Crystal record: MgHg2Zn2Se5 (R3m)

MgHg2Zn2Se5 was modelled from CdHg2Zn2S5 (R3m; itself made from ZnS by substitution) by replacing S by Se, then replacing Cd by Mg.

Method
Structure relaxed by r2SCAN in our DFT code. Also run on that structure: the hybrid HSE06 (VASP). Relaxed separately: PBEsol (our DFT code) and the machine-learned potential PET-OMat-S.

Computing times, on virtual CPUs of a shared AMD EPYC server
Method | k-points | One run
r2SCAN (our DFT code) | 7×7×7 | 3.9 min on 1 CPU
PBEsol (our DFT code) | 7×7×7 | 2.3 min on 1 CPU
MS0 (VASP) | 7×7×7 | not given
r2SCAN+rVV10 (our DFT code) | 7×7×7 | 1.9 min on 1 CPU
HSE06 (VASP) | 4×4×4 | not given
PET-OMat-S | n/a | under 1 s on 1 CPU
One run is the wall time to compute the 10-atom cell from scratch, at fixed geometry with those k-points, plus any analysis of its bands, orbitals and charges, which differs between methods.

Spin-orbit coupling is left out of the properties listed below, though the crystal holds Hg.

Structure
Trigonal, R3m (No. 160, hexagonal axes), with a = 4.177 Å, c = 51.768 Å
Se 3a (0, 0, 0.3126), 3a (0, 0, 0.9174), 3a (0, 0, 0.5226), 3a (0, 0, 0.7837), 3a (0, 0, 0.0453)
Zn 3a (0, 0, 0.2652), 3a (0, 0, 0.8699)
Mg 3a (0, 0, 0.9957)
Hg 3a (0, 0, 0.4713), 3a (0, 0, 0.7329)

Mg has 4 Se at 2.56 to 2.57 Å; Zn has 4 Se at 2.45 to 2.53 Å; Hg has 4 Se at 2.63 to 2.65 Å.

Properties
Band gap (eV): r2SCAN gives 0.40, HSE06 gives 0.88, PBEsol gives 0.00
Formation energy (eV/atom): r2SCAN gives −0.704, PBEsol gives −0.564, PET-OMat-S gives −0.585
Volume per atom (Å³): r2SCAN gives 26.08, PBEsol gives 25.63, PET-OMat-S gives 27.10
Bulk modulus (GPa): r2SCAN gives 54, PBEsol gives 54, PET-OMat-S gives 47
Harmonic-mean electron mass (m_e): r2SCAN gives 0.066
Harmonic-mean hole mass (m_e): r2SCAN gives 0.18
Shear modulus (GPa): r2SCAN gives 18, PBEsol gives 17, PET-OMat-S gives 17

In r2SCAN the valence edge is mainly Se p; the conduction edge is mainly Hg s and Se s.

Stability
At 0 K, PBEsol finds no imaginary vibration at the zone centre.